Computed properties of Sc3PdPt2Sn3 (P-62m)

This crystal was built from ScPtSn (P-62m) by replacing 33.3% of the Pt by Pd in an ordered pattern.

Method
We optimised the atoms and lattice with plane-wave r2SCAN in VASP, keeping the symmetry. For comparison we relaxed it with PBEsol (VASP) and the machine-learned potential PET-OMAD-S.

Computing times, on virtual CPUs of a shared Intel Xeon server
Method | k-points | One run
r2SCAN (VASP) | 5×5×9 | 4.8 min on 1 CPU
PBEsol (VASP) | 5×5×9 | 2.3 min on 1 CPU
MS2 (VASP) | 5×5×9 | 2.4 min on 2 CPUs
TM (VASP) | 5×5×9 | 11 min on 1 CPU
HSE06 (VASP) | 6×6×8 | 39 min on 16 CPUs
PET-OMAD-S | n/a | under 1 s on 1 CPU
One run is the wall time to compute the 9-atom cell from scratch, at fixed geometry with those k-points, plus any analysis of its bands, orbitals and charges, which differs between methods. HSE06 (VASP) takes its exact exchange from every second k-point along each axis.

A machine-learned potential finds that this structure, once disturbed, distorts and gains at least 10 meV per atom. Optical values are for the mean permittivity over polarisations, from direct transitions, broadened by 0.1 eV or more, and lack excitons, local fields and phonons. They have a k-mesh of their own (8×8×12), which can leave them a few per cent off. Free electrons have Gaussian fillings of 0.2 eV here, and an assumed damping of 0.1 eV. In tests on known metals, the reflectance of orange or red light was typically 5 points off, but up to 30 in coloured ones such as copper and gold. In tests on known crystals, the index and extinction at 193 nm were typically 0.1 off, and at times 0.6.

Structure
The crystal is hexagonal (P-62m). Its primitive cell in fractional coordinates:
a, b, c = 7.443, 7.443, 3.657 Å; α, β, γ = 90°, 90°, 120°
Sc 0 0.6029 0
Sc 0.6029 0 0
Sc 0.3971 0.3971 0
Sn 0 0.2704 0.5
Sn 0.2704 0 0.5
Sn 0.7296 0.7296 0.5
Pd 0 0 0
Pt 0.6667 0.3333 0.5
Pt 0.3333 0.6667 0.5

Properties
Formation energy (eV/atom): r2SCAN gives −1.024, PBEsol gives −1.005, PET-OMAD-S gives −1.015
Volume per atom (Å³): r2SCAN gives 19.49, PBEsol gives 18.98, PET-OMAD-S gives 18.92
Reflectance at 589 nm (%): r2SCAN gives 53.6, PBEsol gives 54.7
Refractive index at 589 nm: r2SCAN gives 4.10, PBEsol gives 3.81
Extinction coefficient at 193 nm: r2SCAN gives 2.25, PBEsol gives 2.40
Bulk modulus (GPa): PET-OMAD-S gives 120

It has no band gap in r2SCAN. It has none in HSE06 either.

Stability
At 0 K, PET-OMAD-S finds it unstable, with imaginary vibration in a supercell of 18 atoms (down to 59i cm⁻¹).